Crystal record: La4SbAs2Te (P2/m)

The starting structure is a calculated one from the Alexandria database (agm004861094).

How was it computed?
r2SCAN: meta-GGA DFT (our DFT code), gave the structure
HSE06: hybrid DFT (our DFT code), relaxed for itself
PBEsol: plane-wave DFT (our DFT code), relaxed for itself

Computing times, on virtual CPUs of a shared AMD EPYC server
Method | k-points | One run
r2SCAN (our DFT code) | 5×8×5 | 2 min on 1 CPU
PBEsol (our DFT code) | 5×8×5 | 66 s on 1 CPU
TM (VASP) | 5×8×5 | not given
r2SCAN+SOC (our DFT code) | 5×8×5 | 3.1 min on 4 CPUs
HSE06 (our DFT code) | 4×7×4 | 1.9 min on 4 CPUs
HSE12 (our DFT code) | 4×7×4 | 86 s on 4 CPUs
One run is the wall time to compute the 8-atom cell from scratch, at fixed geometry with those k-points, plus any analysis of its bands, orbitals and charges, which differs between methods.

HSE06 tends to make a metal's bands too wide and its moments too large, so a GGA is often nearer to measurement. The density of states is a broadened average over interpolated bands, and can be 20% or more from the value at the Fermi level itself.

Where are the atoms?
{"space_group": "P2/m (No. 10)", "abc_angstrom": [7.757, 4.479, 7.838], "angles": [90, 109.23, 90], "sites": [["As", "1f", 0, 0.5, 0.5], ["As", "1g", 0.5, 0, 0.5], ["Sb", "1a", 0, 0, 0], ["Te", "1e", 0.5, 0.5, 0], ["La", "2m", 0.2394, 0, 0.7287], ["La", "2n", 0.2527, 0.5, 0.2676]]}

What does the calculation predict?
Formation energy (eV/atom): r2SCAN gives −1.809, HSE06 gives −1.793, PBEsol gives −1.524
Volume per atom (Å³): r2SCAN gives 32.14, HSE06 gives 31.73, PBEsol gives 30.71
Bulk modulus (GPa): r2SCAN gives 63, HSE06 gives 64, PBEsol gives 66
Density of states at E_F (states/eV per atom): r2SCAN gives 0.31, HSE06 gives 0.26, PBEsol gives 0.32

It has no band gap in r2SCAN, and the states at the Fermi level are mainly La d. It has none in HSE06 or HSE12 either. PBEsol in the program GPAW has no result, as it didn't converge within the allowed steps. LDA in the program GPAW has no result, as it didn't converge within the allowed steps.

What is known of its stability?
At 0 K, PBEsol finds no imaginary vibration at the zone centre.